Relaxed structures: Mg2Cd2Se3Te

In Mg2Cd2Se3Te, one Cd atom in 8 (next to 4 Se) was replaced by Cu, Hg or Tl. All runs used one cell of 32 atoms, in which the atoms and the lattice relaxed.

Mg2Cd2Se3Te (Cm), relaxed in r2SCAN:
{"group": "Cm", "cell": {"a": 14.462, "b": 4.364, "c": 7.511, "beta": 100.4}, "sites": [["Cd", "2a", 0.0042, 0, 0.0051], ["Cd", "2a", 0.2549, 0, 0.7626], ["Mg", "2a", 0.2538, 0.5, 0.234], ["Mg", "2a", 0.4866, 0, 0.4951], ["Se", "2a", 0.192, 0, 0.0726], ["Se", "2a", 0.4343, 0.5, 0.3141], ["Se", "2a", 0.442, 0, 0.8145], ["Te", "2a", 0.1821, 0.5, 0.552]]}

Cu substituting for Cd (next to 4 Se) in Mg2Cd2Se3Te (Cm), 1 in 8, spin-polarized, relaxed in r2SCAN:
32
Lattice="5.8981 -2.1225 7.4376 7.236 6.4459 0.0014 -8.4883 2.0802 7.4002" pbc="T T T"
Se 0.577 1.954 1.314
Cd 3.171 2.134 1.715
Te 4.006 4.268 3.319
Mg -0.438 2.089 3.711
Mg 6.765 4.314 3.723
Se 0.087 -0.025 5.127
Se 7.294 2.185 5.114
Se 0.062 4.262 5.069
Mg 2.6 -0.066 5.71
Mg -4.714 2.106 5.677
Mg 2.555 4.259 5.677
Se 3.27 2.116 6.892
Se -3.94 4.249 6.863
Se 10.665 4.286 6.928
Se 3.268 6.408 6.881
Cd 5.89 2.077 7.408
Cd -1.329 4.334 7.375
Cu 13.099 4.327 7.404
Cd 5.885 6.418 7.398
Se -0.734 6.569 8.726
Se -0.698 2.152 8.809
Se 6.549 4.259 8.83
Cd 9.2 4.293 9.101
Cd 1.866 6.45 9.122
Cd 1.927 2.119 9.159
Te -4.466 2.098 10.732
Te 2.711 4.301 10.712
Te 2.69 -0.025 10.773
Mg -1.718 2.088 11.201
Mg 5.47 4.342 11.203
Se -1.328 -0.007 12.656
Mg 1.305 4.299 13.108

Cu substituting for Cd (next to 4 Se) in Mg2Cd2Se3Te (Cm), 1 in 8, spin-polarized, relaxed in PBEsol (doubtful: it relaxed to a cell whose proportions differ from the given one's by over 8%):
32
Lattice="5.8537 -2.1346 7.3691 7.15 6.4279 0.0107 -8.4073 2.1072 7.3227" pbc="T T T"
Se 0.536 1.964 1.258
Cd 3.1 2.129 1.702
Te 3.953 4.258 3.27
Mg -0.429 2.1 3.659
Mg 6.713 4.289 3.659
Se 0.038 4.258 5.03
Se 0.074 -0.025 5.061
Se 7.217 2.175 5.076
Mg 2.522 4.26 5.634
Mg 2.572 -0.061 5.668
Mg -4.687 2.12 5.652
Se 3.249 2.121 6.839
Se -3.899 4.263 6.812
Se 3.238 6.404 6.833
Se 10.593 4.286 6.882
Cd -1.308 4.327 7.335
Cd 5.83 6.407 7.331
Cd 5.844 2.08 7.358
Se -0.723 6.57 8.592
Se -0.685 2.142 8.716
Se 6.499 4.26 8.732
Cd 9.12 4.278 9.028
Cd 1.914 2.116 9.083
Cd 1.841 6.429 9.056
Te -4.44 2.125 10.607
Te 2.685 4.292 10.612
Te 2.655 -0.026 10.671
Mg -1.7 2.097 11.104
Mg 5.43 4.324 11.103
Se -1.34 -0.008 12.551
Mg 1.301 4.311 13.01
Cu 4.563 6.401 14.654

Hg substituting for Cd (next to 4 Se) in Mg2Cd2Se3Te (Cm), 1 in 8, relaxed in r2SCAN:
32
Lattice="5.8989 -2.1839 7.3728 7.2351 6.5516 -0.0202 -8.5718 2.1843 7.4136" pbc="T T T"
Se 0.601 2.203 1.376
Cd 3.237 2.184 1.746
Te 4.004 4.37 3.3
Mg -0.484 2.182 3.734
Mg 6.754 4.371 3.716
Se 7.269 2.185 5.046
Se 0.034 0.002 5.069
Se 0.035 4.366 5.067
Mg 2.54 0.009 5.65
Mg -4.694 2.183 5.677
Mg 2.54 4.369 5.652
Se 3.217 2.187 6.844
Se 10.423 4.368 6.82
Se 3.22 6.551 6.843
Se -4.016 4.366 6.864
Cd 5.844 2.188 7.331
Hg 13.067 4.368 7.32
Cd 5.846 6.552 7.337
Cd -1.389 4.363 7.351
Se 6.486 4.368 8.743
Se -0.745 2.183 8.762
Se -0.736 6.534 8.77
Cd 1.893 2.184 9.139
Cd 9.122 4.368 9.125
Cd 1.901 6.551 9.138
Te 2.664 0.001 10.692
Te -4.57 2.184 10.712
Te 2.665 4.366 10.693
Mg -1.819 2.187 11.125
Mg 5.415 4.364 11.107
Se -1.292 0 12.445
Mg 1.202 4.36 13.043

Hg substituting for Cd (next to 4 Se) in Mg2Cd2Se3Te (Cm), 1 in 8, relaxed in PBEsol (doubtful: it relaxed to a cell whose proportions differ from the given one's by over 8%):
32
Lattice="5.8607 -2.1752 7.3284 7.1847 6.5251 -0.0174 -8.5098 2.176 7.3639" pbc="T T T"
Se 0.606 2.192 1.351
Cd 3.218 2.177 1.737
Te 3.965 4.353 3.271
Mg -0.48 2.174 3.704
Mg 6.709 4.354 3.688
Se 0.022 0.002 5.043
Se 7.205 2.176 5.023
Se 0.022 4.348 5.041
Mg 2.522 0.008 5.624
Mg -4.662 2.175 5.649
Mg 2.521 4.351 5.626
Se 3.21 2.178 6.814
Se -3.973 4.349 6.832
Se 10.368 4.35 6.793
Se 3.212 6.524 6.813
Cd 5.811 2.18 7.293
Cd -1.371 4.345 7.311
Hg 12.986 4.35 7.285
Cd 5.813 6.526 7.298
Se -0.727 2.174 8.691
Se 6.452 4.351 8.674
Se -0.719 6.509 8.697
Cd 1.885 2.174 9.082
Cd 9.062 4.351 9.07
Cd 1.892 6.524 9.082
Te 2.637 0 10.616
Te -4.546 2.175 10.632
Te 2.638 4.348 10.617
Mg -1.803 2.178 11.049
Mg 5.38 4.347 11.034
Se -1.294 0.001 12.373
Mg 1.195 4.344 12.971

Tl substituting for Cd (next to 4 Se) in Mg2Cd2Se3Te (Cm), 1 in 8, spin-polarized, relaxed in r2SCAN:
32
Lattice="5.9306 -2.1917 7.4066 7.2792 6.5776 -0.0237 -8.626 2.1914 7.454" pbc="T T T"
Se 0.669 2.336 1.472
Cd 3.312 2.213 1.783
Te 4.043 4.416 3.333
Mg -0.481 2.238 3.783
Mg 6.797 4.367 3.783
Se 0.002 0.025 5.078
Se 7.268 2.146 5.069
Se 0.044 4.411 5.122
Mg 2.504 0.03 5.66
Mg -4.668 2.192 5.673
Mg 2.561 4.395 5.687
Se 10.291 4.379 6.817
Se 3.225 2.196 6.874
Se -4.036 4.377 6.909
Se 3.235 6.584 6.887
Tl 13.136 4.388 7.338
Cd 5.86 2.209 7.362
Cd -1.401 4.366 7.393
Cd 5.873 6.582 7.356
Se -0.735 2.181 8.775
Se 6.489 4.394 8.762
Se -0.697 6.44 8.915
Cd 1.904 2.197 9.181
Cd 9.118 4.386 9.183
Cd 1.948 6.549 9.208
Te 2.708 0.001 10.711
Te -4.605 2.183 10.777
Te 2.686 4.359 10.776
Mg -1.835 2.187 11.121
Mg 5.451 4.363 11.129
Se -1.197 -0.004 12.354
Mg 1.148 4.342 13.096

Tl substituting for Cd (next to 4 Se) in Mg2Cd2Se3Te (Cm), 1 in 8, spin-polarized, relaxed in PBEsol (doubtful: it relaxed to a cell whose proportions differ from the given one's by over 8%):
32
Lattice="5.8875 -2.1841 7.3624 7.2236 6.5567 -0.0207 -8.556 2.1831 7.4034" pbc="T T T"
Se 0.664 2.327 1.443
Cd 3.284 2.21 1.773
Te 4.004 4.403 3.301
Mg -0.479 2.23 3.757
Mg 6.748 4.353 3.761
Se 7.2 2.141 5.047
Se -0.01 0.023 5.054
Se 0.032 4.395 5.096
Mg 2.487 0.032 5.634
Mg -4.635 2.184 5.645
Mg 2.543 4.38 5.659
Se 3.216 2.19 6.843
Se 10.253 4.366 6.785
Se -3.993 4.362 6.876
Se 3.223 6.563 6.855
Cd 5.824 2.21 7.326
Tl 13.056 4.373 7.311
Cd 5.835 6.56 7.318
Cd -1.384 4.344 7.352
Se -0.717 2.17 8.706
Se 6.46 4.384 8.695
Se -0.683 6.418 8.839
Cd 1.895 2.189 9.122
Cd 9.065 4.372 9.122
Cd 1.937 6.527 9.15
Te 2.675 0.001 10.634
Te -4.582 2.177 10.692
Te 2.658 4.343 10.694
Mg -1.821 2.183 11.044
Mg 5.414 4.345 11.055
Se -1.211 -0.004 12.293
Mg 1.146 4.326 13.02
